Relaxed structures: BP

Biaxial strain was applied to BP in the (001) plane. Positive strain is tensile. The atoms and the rest of the lattice relaxed, so that the only stress is the imposed one.

BP (F-43m), -3% biaxial strain in the (001) plane, relaxed in PBEsol (Quantum ESPRESSO):
{"group": "I-4m2", "cell": {"a": 3.101, "c": 4.584}, "sites": [["B", "2a", 0, 0, 0], ["P", "2d", 0, 0.5, 0.75]]}

BP (F-43m), -3% biaxial strain in the (001) plane, relaxed in r2SCAN (VASP):
{"group": "I-4m2", "cell": {"a": 3.109, "c": 4.587}, "sites": [["B", "2a", 0, 0, 0], ["P", "2d", 0, 0.5, 0.75]]}

BP (F-43m), -3% biaxial strain in the (001) plane, relaxed in WC (SIESTA):
{"group": "I-4m2", "cell": {"a": 3.126, "c": 4.623}, "sites": [["B", "2a", 0, 0, 0], ["P", "2d", 0, 0.5, 0.75]]}

BP (F-43m), -1.5% biaxial strain in the (001) plane, relaxed in PBEsol (Quantum ESPRESSO):
{"group": "I-4m2", "cell": {"a": 3.149, "c": 4.552}, "sites": [["B", "2a", 0, 0, 0], ["P", "2d", 0, 0.5, 0.75]]}

BP (F-43m), -1.5% biaxial strain in the (001) plane, relaxed in r2SCAN (VASP):
{"group": "I-4m2", "cell": {"a": 3.157, "c": 4.56}, "sites": [["B", "2a", 0, 0, 0], ["P", "2d", 0, 0.5, 0.75]]}

BP (F-43m), -1.5% biaxial strain in the (001) plane, relaxed in WC (SIESTA):
{"group": "I-4m2", "cell": {"a": 3.174, "c": 4.59}, "sites": [["B", "2a", 0, 0, 0], ["P", "2d", 0, 0.5, 0.75]]}

BP (F-43m), +1.5% biaxial strain in the (001) plane, relaxed in PBEsol (Quantum ESPRESSO):
{"group": "I-4m2", "cell": {"a": 3.244, "c": 4.489}, "sites": [["B", "2a", 0, 0, 0], ["P", "2d", 0, 0.5, 0.75]]}

BP (F-43m), +1.5% biaxial strain in the (001) plane, relaxed in r2SCAN (VASP):
{"group": "I-4m2", "cell": {"a": 3.253, "c": 4.505}, "sites": [["B", "2a", 0, 0, 0], ["P", "2d", 0, 0.5, 0.75]]}

BP (F-43m), +1.5% biaxial strain in the (001) plane, relaxed in WC (SIESTA):
{"group": "I-4m2", "cell": {"a": 3.271, "c": 4.524}, "sites": [["B", "2a", 0, 0, 0], ["P", "2d", 0, 0.5, 0.75]]}

BP (F-43m), +3% biaxial strain in the (001) plane, relaxed in PBEsol (Quantum ESPRESSO):
{"group": "I-4m2", "cell": {"a": 3.292, "c": 4.457}, "sites": [["B", "2a", 0, 0, 0], ["P", "2c", 0, 0.5, 0.25]]}

BP (F-43m), +3% biaxial strain in the (001) plane, relaxed in r2SCAN (VASP):
{"group": "I-4m2", "cell": {"a": 3.301, "c": 4.477}, "sites": [["B", "2a", 0, 0, 0], ["P", "2d", 0, 0.5, 0.75]]}

BP (F-43m), +3% biaxial strain in the (001) plane, relaxed in WC (SIESTA):
{"group": "I-4m2", "cell": {"a": 3.319, "c": 4.49}, "sites": [["B", "2a", 0, 0, 0], ["P", "2d", 0, 0.5, 0.75]]}

BP (F-43m), +3% biaxial strain in the (001) plane, other dimensions held, relaxed in PBEsol (Quantum ESPRESSO):
{"group": "I-4m2", "cell": {"a": 3.292, "c": 4.52}, "sites": [["B", "2a", 0, 0, 0], ["P", "2c", 0, 0.5, 0.25]]}

BP (F-43m), +3% biaxial strain in the (001) plane, other dimensions held, relaxed in r2SCAN (VASP):
{"group": "I-4m2", "cell": {"a": 3.301, "c": 4.532}, "sites": [["B", "2a", 0, 0, 0], ["P", "2d", 0, 0.5, 0.75]]}

BP (F-43m), +3% biaxial strain in the (001) plane, other dimensions held, relaxed in WC (SIESTA):
{"group": "I-4m2", "cell": {"a": 3.319, "c": 4.557}, "sites": [["B", "2a", 0, 0, 0], ["P", "2d", 0, 0.5, 0.75]]}
